Relaxed structures: TiCl3

The amount of Cd in TiCl3 was varied, by putting it in place of one Ti atom in cells of 32 and 16 atoms. In each cell the atoms and the lattice relaxed.

Cd substituting for Ti in TiCl3 (R-3), 12.5% Cd, spin-polarized, relaxed in PBE+D3(BJ):
{"group": "R3", "cell": {"a": 12.102, "c": 17.638}, "sites": [["Cd", "3a", 0, 0, 0.6562], ["Cl", "9b", 0.0006, 0.3235, 0.0763], ["Cl", "9b", 0.0034, 0.1689, 0.9254], ["Cl", "9b", 0.0038, 0.6761, 0.9182], ["Cl", "9b", 0.0038, 0.8328, 0.0819], ["Cl", "9b", 0.0152, 0.8317, 0.7463], ["Cl", "9b", 0.0194, 0.1914, 0.5829], ["Cl", "9b", 0.1656, 0.1609, 0.4143], ["Cl", "9b", 0.1659, 0.0042, 0.2559], ["Ti", "3a", 0, 0, 0.332], ["Ti", "9b", 0.1622, 0.8248, 0.0022], ["Ti", "9b", 0.1631, 0.8205, 0.6672]]}

Cd substituting for Ti in TiCl3 (R-3), 25% Cd, spin-polarized, relaxed in PBE+D3(BJ):
{"group": "R3", "cell": {"a": 6.176, "c": 34.917}, "sites": [["Cd", "3a", 0, 0, 0.6677], ["Cl", "9b", 0.0001, 0.6446, 0.4604], ["Cl", "9b", 0.0002, 0.3534, 0.5389], ["Cl", "9b", 0.03, 0.6727, 0.9597], ["Cl", "9b", 0.0332, 0.3562, 0.0408], ["Ti", "3a", 0, 0, 0.1664], ["Ti", "3a", 0, 0, 0.3333], ["Ti", "3a", 0, 0, 0.8331]]}
